Relaxed structures from a DFT study of Ge on S's site in MoS2 (R3m)

They can include metastable forms and reference structures, such as a clean host or a free molecule. Learned potentials proposed many of the starting structures, and made any amorphous part.

A periodic cell (GeMo16S31, net moment 2 μB), relaxed in DD-RSH-CAM:
48
Lattice="6.3508 -3.6667 -6.1949 0 7.3333 -6.1949 6.3508 3.6667 6.1949" pbc="T T T"
S 6.352 -1.827 -7.729
S 6.351 3.672 -7.675
S 4.766 6.424 -7.728
S 7.938 6.42 -7.728
Mo 6.361 1.808 -6.222
Mo 4.707 4.576 -6.196
Mo 7.999 4.565 -6.201
Mo 6.351 7.321 -6.185
Mo 9.53 7.332 -6.194
S 6.353 -1.831 -4.663
S 4.764 0.941 -4.674
S 7.949 0.937 -4.672
S 3.147 3.657 -4.657
S 9.556 3.652 -4.659
S 1.583 6.413 -4.667
S 4.756 6.408 -4.652
S 7.944 6.399 -4.656
S 11.122 6.412 -4.667
Ge 6.345 3.751 -4.38
S 1.593 4.574 -1.558
S 4.774 4.569 -1.557
S 7.935 4.569 -1.555
S 11.115 4.578 -1.553
S 3.198 7.327 -1.563
S 6.353 7.335 -1.556
S 9.508 7.327 -1.559
S 1.587 -0.91 -1.541
S 11.116 -0.91 -1.54
S 3.173 1.828 -1.542
S 6.353 1.822 -1.536
S 9.532 1.828 -1.539
Mo 0.002 0.002 -0.002
Mo 3.174 0.001 -0.001
Mo 4.766 2.743 -0.012
Mo 7.941 2.743 -0.01
Mo 1.595 2.751 -0.003
Mo 11.112 2.751 -0.001
Mo 3.185 5.507 -0.02
Mo 6.354 5.495 -0.025
Mo 9.522 5.51 -0.017
Mo 4.775 8.246 -0.017
Mo 7.93 8.247 -0.016
S 3.181 1.835 1.533
S 6.353 1.834 1.526
S 9.525 1.834 1.535
S 4.769 4.582 1.514
S 7.938 4.583 1.516
S 6.352 7.323 1.518
